W4GaS8 (F-43m)

The starting structure is that of Mo4AlS8 (F-43m), with Al replaced by Ga and Mo replaced by W.

PBE: plane-wave DFT (VASP), gave the structure
PET-OMat-S: machine-learned potential, relaxed for itself

Computing times, on virtual CPUs of a shared server
Method | k-points | One run
PBE (VASP) | 6×6×6 | 2.9 min on 1 CPU
PET-OMat-S | n/a | under 1 s on 1 CPU
One run is the wall time to compute the 13-atom cell from scratch, at fixed geometry with those k-points, plus any analysis of its bands, orbitals and charges, which differs between methods.

The density of states is a broadened average over interpolated bands, and can be 20% or more from the value at the Fermi level itself. The orbitals' densities at the program's own Fermi level add up to more than the PBE density of states. Two such values in three are over 10% too low, and some by half. The formation energy's elemental references include the S8 molecule.

The crystal is cubic (F-43m). Its primitive cell in extended XYZ format, in Å:
13
Lattice="0 4.9019 4.9019 4.9019 0 4.9019 4.9019 4.9019 0" pbc="T T T"
S 8.466 6.239 6.239
S 8.466 8.466 8.466
S 6.239 8.466 6.239
S 6.22 6.22 3.584
S 6.22 3.584 6.22
S 3.584 3.584 3.584
S 3.584 6.22 6.22
S 6.239 6.239 8.466
Ga 0 0 0
W 5.906 3.897 3.897
W 5.906 5.906 5.906
W 3.897 5.906 3.897
W 3.897 3.897 5.906

Property | PBE | PET-OMat-S
Formation energy (eV/atom) | −0.645 | −0.668
Volume per atom (Å³) | 18.12 | 18.18
Bulk modulus (GPa) | n/a | 88
Density of states within 0.4 eV of E_F (states/eV per atom) | 0.37 | n/a
Highest phonon at Γ (cm⁻¹) | 443 | 428

It has no band gap in PBE, and the states at the Fermi level are mainly W d.

At 0 K, PBE finds almost no stiffness against one strain.